Monoclinic Li2SiO3 from first principles

Li2SiO3 was modelled from Cu2SiS3 (Cc) by replacing Cu by Li, then replacing S by O.

How was it computed?
The geometry is from r2SCAN (our DFT code, 500 eV cutoff) under symmetry constraints. Single-point runs followed with the hybrid HSE06 (our DFT code). Values from PBEsol (our DFT code) follow a separate relaxation.

Computing times, on virtual CPUs of a shared AMD EPYC server
Method | k-points | One run
r2SCAN (our DFT code) | 6×6×5 | 57 s on 1 CPU
PBEsol (our DFT code) | 6×6×5 | 40 s on 1 CPU
r2SCAN+D3(BJ)-ATM (our DFT code) | 6×6×5 | 32 s on 1 CPU
TASK (VASP) | 6×6×5 | not given
HSE06 (our DFT code) | 3×3×3 | 27 s on 1 CPU
DD-r2SCANH+SOC (our DFT code) | 3×3×3 | 3.8 min on 2 CPUs
HSE06+BSE (VASP) | 5×5×5 | not given
One run is the wall time to compute the 12-atom cell from scratch, at fixed geometry with those k-points, plus any analysis of its bands, orbitals and charges, which differs between methods. One run of DD-r2SCANH+SOC (our DFT code) leaves out the run for its permittivity. The time of a method with +BSE in its name includes its semilocal bands and screening, but not the run whose gap it borrows.

What does the calculation predict?
Property | r2SCAN | HSE06 | PBEsol
Band gap (eV) | 6.02 | 7.14 | 5.15
Formation energy (eV/atom) | −2.698 | n/a | −2.556
Volume per atom (Å³) | 9.76 | n/a | 9.82
Mean static permittivity | 5.8 | n/a | 6.1
Bulk modulus (GPa) | n/a | n/a | 73
Harmonic-mean electron mass (m_e) | 0.548 | n/a | 0.543

In r2SCAN the gap is indirect; the valence edge is mainly O p. The hybrid DD-r2SCANH+SOC in our DFT code disagrees on the band gap, giving 9.57 eV. Excitons were added by the Bethe-Salpeter equation (HSE06+BSE, in VASP), on r2SCAN bands moved rigidly to the gap of HSE06. In tests, such excitons' binding energies lay 10 to 90% above those of published calculations. The ions are held still. In a polar crystal their screening weakens the real binding, at times severalfold if it is well under 1 eV. The equation's k-mesh and limited bands can put its refractive index 5% off, or 10% near the absorption edge. HSE06's gap is often 1 to 3 eV too narrow in a wide-gap crystal, and about 1 eV in a thin film, which puts the excitons too low by as much, and an index up to 15% too high. In HSE06+BSE, the lowest direct exciton's binding energy is 1.29 eV, the lowest bright exciton's energy is 5.98 eV and the mean refractive index at 589 nm is 1.68. The binding energy counts from the smallest direct gap, and that exciton is bright.

What is known of its stability?
At 0 K, r2SCAN finds no imaginary vibration at the zone centre.

Where are the atoms?
The crystal is monoclinic (Cc). Its primitive cell in extended XYZ format, in Å:
12
Lattice="2.5952 -4.6872 0.0902 2.5952 4.6872 0.0902 -1.4585 0 4.7644" pbc="T T T"
Si 2.685 -0.793 0.197
Si 1.955 0.793 2.579
O 4.212 -0.769 0.655
O 3.483 0.769 3.037
O 1.148 2.118 2.947
O 1.878 -2.118 0.564
O 1.874 0.519 0.914
O 1.145 -0.519 3.296
Li 1.117 -3.866 4.851
Li 1.847 3.866 2.469
Li 1.935 -2.431 2.455
Li 1.206 2.431 4.838

Li has 4 O at 1.89 to 2.23 Å; Si has 4 O at 1.59 to 1.70 Å.